Rb2NaRhBr6 (P-3m1)

The starting structure is a calculated one, made by putting other elements into a structure from the Materials Project or the Crystallography Open Database and relaxing it with the learned potential PET-OMat.

Our DFT code relaxed the cell in r2SCAN, with our DFT code's soft PAW datasets, plane waves to 500 eV, Gaussian smearing of 0.02 eV. That geometry also served for the hybrid HSE06 (VASP). A copy was also relaxed with PBEsol (VASP) and the machine-learned potential PET-MAD-S 1.6.

Computing times, on virtual CPUs of a shared AMD EPYC server
Method | k-points | One run
r2SCAN (our DFT code) | 4×4×4 | 31 s on 1 CPU
PBEsol (VASP) | 4×4×4 | not given
r2SCAN+D3(BJ) (our DFT code) | 4×4×4 | 14 s on 1 CPU
TASK (VASP) | 4×4×4 | not given
DD-r2SCANH (VASP) | 2×2×2 | not given
HSE06 (VASP) | 2×2×2 | not given
PET-MAD-S 1.6 | n/a | under 1 s on 1 CPU
PBEsol+DMFT (w2dynamics) | 6×6×6 | not given
One run is the wall time to compute the 10-atom cell from scratch, at fixed geometry with those k-points, plus any analysis of its bands, orbitals and charges, which differs between methods. One run of DD-r2SCANH (VASP) leaves out the run for its permittivity. DMFT's k-points and times are for primitive cells, which can have fewer atoms, and one run covers its bands and all the iterations of its loop.

The formation energy's elemental references include the Br2 molecule.

Band gap (eV): r2SCAN gives 1.83, HSE06 gives 3.07, PBEsol gives 1.46
Formation energy (eV/atom): r2SCAN gives −1.513, PBEsol gives −1.335, PET-MAD-S 1.6 gives −1.515
Volume per atom (Å³): r2SCAN gives 33.31, PBEsol gives 32.53, PET-MAD-S 1.6 gives 32.75
Mean static permittivity: r2SCAN gives 6.4, PBEsol gives 6.9
Bulk modulus (GPa): PBEsol gives 9, PET-MAD-S 1.6 gives 11
Harmonic-mean electron mass (m_e): r2SCAN gives 1.111, PBEsol gives 0.992

In r2SCAN the gap is indirect; the valence edge is mainly Rh d and Br p; the conduction edge is mainly Rh d and Br p. The hybrid DD-r2SCANH in the program VASP disagrees on the band gap, giving 4.52 eV. LDA in our DFT code disagrees on the volume per atom, giving 29.60 Å³. Dynamical mean-field theory (PBEsol+DMFT in w2dynamics; U = 4.5 eV and J = 0.67 eV on Rh d; a static U of 3 eV on Br p) describes the paramagnet at 600 K. Such results depend on U and J, and a gap is typically 0.6 eV off. The paramagnet is an insulator, whose states are 67% Rh d just below the gap and 50% just above. It has a gap of about 1.9 eV and no large unscreened d moment.

At 0 K, r2SCAN finds no imaginary vibration at the zone centre.

Trigonal, P-3m1 (No. 164), with a = 7.428 Å, c = 6.971 Å
Na 1a (0, 0, 0)
Br 6i (0.3192, 0.1596, 0.292)
Rb 2d (1/3, 2/3, 0.315)
Rh 1b (0, 0, 1/2)